Relaxed structures: MnFeAs

Biaxial strain was applied to MnFeAs in the (10-10) plane. Positive strain is tensile. The atoms and the rest of the lattice relaxed, so that the only stress is the imposed one.

MnFeAs (P-62m), -3% biaxial strain in the (10-10) plane, spin-polarized, relaxed in PBE (GPAW):
{"group": "Amm2", "cell": {"a": 3.242, "b": 11.389, "c": 6.194}, "sites": [["As", "2b", 0.5, 0, 0], ["As", "4d", 0, 0.1667, 0.5015], ["Fe", "2a", 0, 0, 0.7345], ["Fe", "4d", 0, 0.1317, 0.1276], ["Mn", "2b", 0.5, 0, 0.4001], ["Mn", "4e", 0.5, 0.1994, 0.8037]]}

MnFeAs (P-62m), -1.5% biaxial strain in the (10-10) plane, spin-polarized, relaxed in PBE (GPAW):
{"group": "Amm2", "cell": {"a": 3.292, "b": 11.22, "c": 6.289}, "sites": [["As", "2b", 0.5, 0, 0], ["As", "4d", 0, 0.1668, 0.5007], ["Fe", "2a", 0, 0, 0.737], ["Fe", "4d", 0, 0.131, 0.1289], ["Mn", "2b", 0.5, 0, 0.4002], ["Mn", "4e", 0.5, 0.1996, 0.8019]]}

MnFeAs (P-62m), +1.5% biaxial strain in the (10-10) plane, spin-polarized, relaxed in PBE (GPAW):
{"group": "Amm2", "cell": {"a": 3.392, "b": 10.905, "c": 6.481}, "sites": [["As", "2b", 0.5, 0, 0.0003], ["As", "4d", 0, 0.1665, 0.4993], ["Fe", "2a", 0, 0, 0.7419], ["Fe", "4d", 0, 0.1297, 0.1317], ["Mn", "2b", 0.5, 0, 0.4001], ["Mn", "4e", 0.5, 0.2005, 0.7979]]}

MnFeAs (P-62m), +3% biaxial strain in the (10-10) plane, spin-polarized, relaxed in PBE (GPAW):
{"group": "Amm2", "cell": {"a": 3.442, "b": 10.759, "c": 6.577}, "sites": [["As", "2b", 0.5, 0, 0.001], ["As", "4d", 0, 0.1662, 0.4986], ["Fe", "2a", 0, 0, 0.7447], ["Fe", "4d", 0, 0.1292, 0.1334], ["Mn", "2b", 0.5, 0, 0.3998], ["Mn", "4e", 0.5, 0.2009, 0.7953]]}

MnFeAs (P-62m), +3% biaxial strain in the (10-10) plane, other dimensions held, spin-polarized, relaxed in PBE (GPAW):
{"group": "Amm2", "cell": {"a": 3.442, "b": 11.059, "c": 6.577}, "sites": [["As", "2b", 0.5, 0, 0.0004], ["As", "4d", 0, 0.1666, 0.4993], ["Fe", "2a", 0, 0, 0.7423], ["Fe", "4d", 0, 0.1295, 0.1319], ["Mn", "2b", 0.5, 0, 0.3989], ["Mn", "4e", 0.5, 0.2002, 0.798]]}
